Relaxed structures: MgCdS2

In MgCdS2, a fraction x of the S atoms was replaced by Te. Every composition used one cell of 8 atoms with 4 of these sites, and the atoms and the lattice relaxed.

MgCdS2 (Cm), relaxed in AM05 (VASP):
{"group": "Cm", "cell": {"a": 13.515, "b": 4.083, "c": 7.03, "beta": 100.21}, "sites": [["Cd", "2a", 0.003, 0.5, 0.504], ["Cd", "2a", 0.2504, 0.5, 0.2458], ["Mg", "2a", 0.0005, 0, 0.0006], ["Mg", "2a", 0.2529, 0, 0.7534], ["S", "2a", 0.0596, 0.5, 0.1795], ["S", "2a", 0.0687, 0, 0.6994], ["S", "2a", 0.3125, 0, 0.4439], ["S", "2a", 0.316, 0.5, 0.9296]]}

MgCdS2 (Cm), relaxed in OFR2 (VASP):
{"group": "Cm", "cell": {"a": 13.445, "b": 4.06, "c": 7.001, "beta": 100.16}, "sites": [["Cd", "2a", 0.0033, 0.5, 0.505], ["Cd", "2a", 0.2502, 0.5, 0.2439], ["Mg", "2a", 0.0003, 0, 0.0011], ["Mg", "2a", 0.2529, 0, 0.7536], ["S", "2a", 0.0585, 0.5, 0.1778], ["S", "2a", 0.0698, 0, 0.7028], ["S", "2a", 0.312, 0, 0.4452], ["S", "2a", 0.3166, 0.5, 0.927]]}

MgCdS2 (Cm), relaxed in r2SCAN0 (our DFT code):
{"group": "Cm", "cell": {"a": 13.488, "b": 4.071, "c": 7.031, "beta": 100.13}, "sites": [["Cd", "2a", 0.0031, 0.5, 0.5044], ["Cd", "2a", 0.2501, 0.5, 0.2452], ["Mg", "2a", 0.0004, 0, 0.9998], ["Mg", "2a", 0.2533, 0, 0.7537], ["S", "2a", 0.0587, 0.5, 0.1782], ["S", "2a", 0.0696, 0, 0.701], ["S", "2a", 0.3121, 0, 0.4451], ["S", "2a", 0.3163, 0.5, 0.9289]]}

MgCdS2 (Cm), relaxed in LDA (CP2K):
{"group": "Cm", "cell": {"a": 13.437, "b": 4.062, "c": 6.967, "beta": 100.27}, "sites": [["Cd", "2a", 0.003, 0.5, 0.504], ["Cd", "2a", 0.2504, 0.5, 0.2465], ["Mg", "2a", 0.0003, 0, 0.0004], ["Mg", "2a", 0.2526, 0, 0.7539], ["S", "2a", 0.0603, 0.5, 0.1801], ["S", "2a", 0.0682, 0, 0.6979], ["S", "2a", 0.3129, 0, 0.4431], ["S", "2a", 0.3159, 0.5, 0.9303]]}

Mg2Cd2TeS3 (Cm), relaxed in PBEsol (our DFT code):
{"group": "Cm", "cell": {"a": 13.892, "b": 4.206, "c": 7.191, "beta": 100.68}, "sites": [["Cd", "2a", 0.2455, 0.5, 0.2438], ["Cd", "2a", 0.4921, 0, 0.4788], ["Mg", "2a", 0.2734, 0, 0.7569], ["Mg", "2a", 0.4967, 0.5, 0.0284], ["S", "2a", 0.0594, 0.5, 0.1776], ["S", "2a", 0.3072, 0, 0.4303], ["S", "2a", 0.3183, 0.5, 0.9398], ["Te", "2a", 0.0709, 0, 0.7007]]}

Mg2Cd2TeS3 (Cm), relaxed in r2SCAN0 (our DFT code):
{"group": "Cm", "cell": {"a": 13.965, "b": 4.206, "c": 7.219, "beta": 100.8}, "sites": [["Cd", "2a", 0.245, 0.5, 0.2435], ["Cd", "2a", 0.4921, 0, 0.479], ["Mg", "2a", 0.273, 0, 0.7575], ["Mg", "2a", 0.4968, 0.5, 0.0259], ["S", "2a", 0.0584, 0.5, 0.1764], ["S", "2a", 0.3072, 0, 0.433], ["S", "2a", 0.3194, 0.5, 0.9396], ["Te", "2a", 0.0718, 0, 0.7014]]}

Mg2Cd2TeS3 (Cm), relaxed in HSE06 (our DFT code):
{"group": "Cm", "cell": {"a": 14.01, "b": 4.221, "c": 7.252, "beta": 100.69}, "sites": [["Cd", "2a", 0.2451, 0.5, 0.2438], ["Cd", "2a", 0.4924, 0, 0.4791], ["Mg", "2a", 0.273, 0, 0.7574], ["Mg", "2a", 0.4966, 0.5, 0.0257], ["S", "2a", 0.0583, 0.5, 0.1762], ["S", "2a", 0.3073, 0, 0.4332], ["S", "2a", 0.3192, 0.5, 0.9392], ["Te", "2a", 0.0717, 0, 0.7016]]}

MgCdTeS (Cm), relaxed in r2SCAN (our DFT code):
{"group": "Cm", "cell": {"a": 14.297, "b": 4.352, "c": 7.496, "beta": 100.78}, "sites": [["Cd", "2a", 0.2407, 0, 0.7706], ["Cd", "2a", 0.4821, 0, 0.4739], ["Mg", "2a", 0.0144, 0, 0.0359], ["Mg", "2a", 0.2551, 0.5, 0.2192], ["S", "2a", 0.1905, 0, 0.0811], ["S", "2a", 0.4294, 0.5, 0.2938], ["Te", "2a", 0.1825, 0.5, 0.5423], ["Te", "2a", 0.4416, 0, 0.8269]]}

MgCdTeS (Cm), relaxed in PBEsol (our DFT code):
{"group": "Cm", "cell": {"a": 14.246, "b": 4.324, "c": 7.421, "beta": 100.82}, "sites": [["Cd", "2a", 0.0173, 0.5, 0.5259], ["Cd", "2a", 0.2597, 0.5, 0.2298], ["Mg", "2a", 0.2442, 0, 0.7813], ["Mg", "2a", 0.4855, 0.5, 0.9644], ["S", "2a", 0.0697, 0, 0.7036], ["S", "2a", 0.3093, 0.5, 0.9196], ["Te", "2a", 0.0599, 0.5, 0.1747], ["Te", "2a", 0.318, 0, 0.4571]]}

MgCdTeS (Cm), relaxed in AM05 (VASP):
{"group": "Cm", "cell": {"a": 14.309, "b": 4.341, "c": 7.458, "beta": 100.78}, "sites": [["Cd", "2a", 0.0169, 0.5, 0.5253], ["Cd", "2a", 0.2593, 0.5, 0.2301], ["Mg", "2a", 0.2445, 0, 0.781], ["Mg", "2a", 0.4857, 0.5, 0.9643], ["S", "2a", 0.0701, 0, 0.7041], ["S", "2a", 0.3096, 0.5, 0.9201], ["Te", "2a", 0.0597, 0.5, 0.1745], ["Te", "2a", 0.3179, 0, 0.4568]]}

MgCdTeS (Cm), relaxed in OFR2 (VASP):
{"group": "Cm", "cell": {"a": 14.184, "b": 4.32, "c": 7.423, "beta": 100.84}, "sites": [["Cd", "2a", 0.2408, 0, 0.7702], ["Cd", "2a", 0.482, 0, 0.4743], ["Mg", "2a", 0.0146, 0, 0.0364], ["Mg", "2a", 0.2549, 0.5, 0.218], ["S", "2a", 0.1906, 0, 0.0818], ["S", "2a", 0.4292, 0.5, 0.2939], ["Te", "2a", 0.1826, 0.5, 0.5414], ["Te", "2a", 0.4418, 0, 0.8277]]}

MgCdTeS (Cm), relaxed in r2SCAN0 (our DFT code):
{"group": "Cm", "cell": {"a": 14.25, "b": 4.334, "c": 7.47, "beta": 100.76}, "sites": [["Cd", "2a", 0.2408, 0, 0.7699], ["Cd", "2a", 0.4822, 0, 0.4745], ["Mg", "2a", 0.0144, 0, 0.0361], ["Mg", "2a", 0.2551, 0.5, 0.2194], ["S", "2a", 0.1905, 0, 0.0802], ["S", "2a", 0.4295, 0.5, 0.2945], ["Te", "2a", 0.1824, 0.5, 0.5421], ["Te", "2a", 0.4415, 0, 0.827]]}

MgCdTeS (Cm), relaxed in HSE06 (our DFT code):
{"group": "Cm", "cell": {"a": 14.309, "b": 4.349, "c": 7.501, "beta": 100.68}, "sites": [["Cd", "2a", 0.2409, 0, 0.7706], ["Cd", "2a", 0.4825, 0, 0.474], ["Mg", "2a", 0.0142, 0, 0.0357], ["Mg", "2a", 0.255, 0.5, 0.2196], ["S", "2a", 0.1903, 0, 0.0805], ["S", "2a", 0.4294, 0.5, 0.294], ["Te", "2a", 0.1826, 0.5, 0.5426], ["Te", "2a", 0.4415, 0, 0.8267]]}

MgCdTeS (Cm), relaxed in LDA (CP2K):
{"group": "Cm", "cell": {"a": 14.207, "b": 4.315, "c": 7.379, "beta": 100.83}, "sites": [["Cd", "2a", 0.0171, 0.5, 0.5267], ["Cd", "2a", 0.2602, 0.5, 0.2294], ["Mg", "2a", 0.2438, 0, 0.7802], ["Mg", "2a", 0.4856, 0.5, 0.9669], ["S", "2a", 0.0689, 0, 0.7028], ["S", "2a", 0.3093, 0.5, 0.9191], ["Te", "2a", 0.0606, 0.5, 0.1754], ["Te", "2a", 0.3182, 0, 0.4558]]}

Mg2Cd2Te3S (Cm), relaxed in PBEsol (our DFT code):
{"group": "Cm", "cell": {"a": 14.716, "b": 4.448, "c": 7.648, "beta": 100.52}, "sites": [["Cd", "2a", 0.0078, 0.5, 0.502], ["Cd", "2a", 0.2547, 0.5, 0.2284], ["Mg", "2a", 0.2628, 0, 0.7824], ["Mg", "2a", 0.4811, 0.5, 0.9939], ["S", "2a", 0.3118, 0.5, 0.9291], ["Te", "2a", 0.0602, 0.5, 0.1725], ["Te", "2a", 0.0711, 0, 0.7058], ["Te", "2a", 0.314, 0, 0.4422]]}

Mg2Cd2Te3S (Cm), relaxed in r2SCAN0 (our DFT code):
{"group": "Cm", "cell": {"a": 14.754, "b": 4.452, "c": 7.697, "beta": 100.52}, "sites": [["Cd", "2a", 0.0078, 0.5, 0.5025], ["Cd", "2a", 0.254, 0.5, 0.2279], ["Mg", "2a", 0.2631, 0, 0.7817], ["Mg", "2a", 0.4817, 0.5, 0.9928], ["S", "2a", 0.3128, 0.5, 0.929], ["Te", "2a", 0.0588, 0.5, 0.1723], ["Te", "2a", 0.0719, 0, 0.707], ["Te", "2a", 0.3135, 0, 0.4432]]}

Mg2Cd2Te3S (Cm), relaxed in HSE06 (our DFT code):
{"group": "Cm", "cell": {"a": 14.815, "b": 4.47, "c": 7.727, "beta": 100.48}, "sites": [["Cd", "2a", 0.0079, 0.5, 0.5025], ["Cd", "2a", 0.2541, 0.5, 0.228], ["Mg", "2a", 0.263, 0, 0.7818], ["Mg", "2a", 0.4815, 0.5, 0.9927], ["S", "2a", 0.3128, 0.5, 0.9289], ["Te", "2a", 0.0588, 0.5, 0.1719], ["Te", "2a", 0.0719, 0, 0.7071], ["Te", "2a", 0.3136, 0, 0.4435]]}

MgCdTe2 (Cm), relaxed in OFR2 (VASP):
{"group": "Cm", "cell": {"a": 15.129, "b": 4.568, "c": 7.88, "beta": 100.09}, "sites": [["Cd", "2a", 0.0023, 0.5, 0.5026], ["Cd", "2a", 0.251, 0.5, 0.248], ["Mg", "2a", 0.001, 0, 0.0014], ["Mg", "2a", 0.2524, 0, 0.7522], ["Te", "2a", 0.0621, 0.5, 0.184], ["Te", "2a", 0.0664, 0, 0.694], ["Te", "2a", 0.3134, 0, 0.4407], ["Te", "2a", 0.3151, 0.5, 0.9334]]}

MgCdTe2 (Cm), relaxed in r2SCAN0 (our DFT code):
{"group": "Cm", "cell": {"a": 15.214, "b": 4.59, "c": 7.93, "beta": 100.08}, "sites": [["Cd", "2a", 0.0023, 0.5, 0.5016], ["Cd", "2a", 0.2514, 0.5, 0.2489], ["Mg", "2a", 0.0011, 0, 0.001], ["Mg", "2a", 0.252, 0, 0.7523], ["Te", "2a", 0.0624, 0.5, 0.1839], ["Te", "2a", 0.066, 0, 0.6932], ["Te", "2a", 0.3135, 0, 0.4412], ["Te", "2a", 0.315, 0.5, 0.9342]]}

MgCdTe2 (Cm), relaxed in LDA (CP2K):
{"group": "Cm", "cell": {"a": 15.095, "b": 4.559, "c": 7.868, "beta": 100.12}, "sites": [["Cd", "2a", 0.0015, 0.5, 0.501], ["Cd", "2a", 0.2515, 0.5, 0.2503], ["Mg", "2a", 0.0018, 0, 0.0008], ["Mg", "2a", 0.2519, 0, 0.7521], ["Te", "2a", 0.0633, 0.5, 0.1861], ["Te", "2a", 0.065, 0, 0.69], ["Te", "2a", 0.3137, 0, 0.4395], ["Te", "2a", 0.3148, 0.5, 0.9364]]}
